Relaxed structures: Cr2GaC

One point defect at a time was put into Cr2GaC: Cr vacancy; Ga-on-Cr antisite; Ga vacancy. The perfect cell has 28 atoms. Its lattice was held, and the atoms relaxed.

A neutral Cr vacancy in Cr2GaC (R-3m), 28-atom cell, spin-polarized, relaxed in PBEsol:
{"group": "R3", "cell": {"a": 7.506, "c": 18.864}, "sites": [["C", "3a", 0, 0, 0.5009], ["C", "9b", 0.044, 0.2388, 0.1677], ["C", "9b", 0.1454, 0.7141, 0.4967], ["Cr", "3a", 0, 0, 0.2235], ["Cr", "9b", 0.0467, 0.2285, 0.886], ["Cr", "9b", 0.0489, 0.2382, 0.4457], ["Cr", "9b", 0.1397, 0.7093, 0.7792], ["Cr", "9b", 0.1432, 0.7134, 0.2228], ["Ga", "3a", 0, 0, 0.0001], ["Ga", "9b", 0.0501, 0.2484, 0.6669], ["Ga", "9b", 0.136, 0.7105, 0.0008]]}

A neutral Ga-on-Cr antisite in Cr2GaC (R-3m), 28-atom cell, spin-polarized, relaxed in PBEsol:
{"group": "R3", "cell": {"a": 7.506, "c": 18.864}, "sites": [["C", "3a", 0, 0, 0.5015], ["C", "9b", 0.0444, 0.2376, 0.1673], ["C", "9b", 0.1406, 0.7164, 0.5018], ["Cr", "3a", 0, 0, 0.2226], ["Cr", "9b", 0.0484, 0.2374, 0.4463], ["Cr", "9b", 0.0486, 0.2353, 0.8883], ["Cr", "9b", 0.1385, 0.7099, 0.7794], ["Cr", "9b", 0.1433, 0.7145, 0.2231], ["Ga", "3a", 0, 0, 0.001], ["Ga", "3a", 0, 0, 0.7653], ["Ga", "9b", 0.0515, 0.2594, 0.6624], ["Ga", "9b", 0.1376, 0.7077, 0.0012]]}

A neutral Ga vacancy in Cr2GaC (R-3m), 28-atom cell, spin-polarized, relaxed in PBEsol:
{"group": "R-3", "cell": {"a": 7.506, "c": 18.864}, "sites": [["C", "3b", 0, 0, 0.5], ["C", "18f", 0.0481, 0.2383, 0.1664], ["Cr", "6c", 0, 0, 0.2214], ["Cr", "18f", 0.0461, 0.2375, 0.4439], ["Cr", "18f", 0.0482, 0.2425, 0.8879], ["Ga", "18f", 0.0557, 0.2474, 0.6669]]}
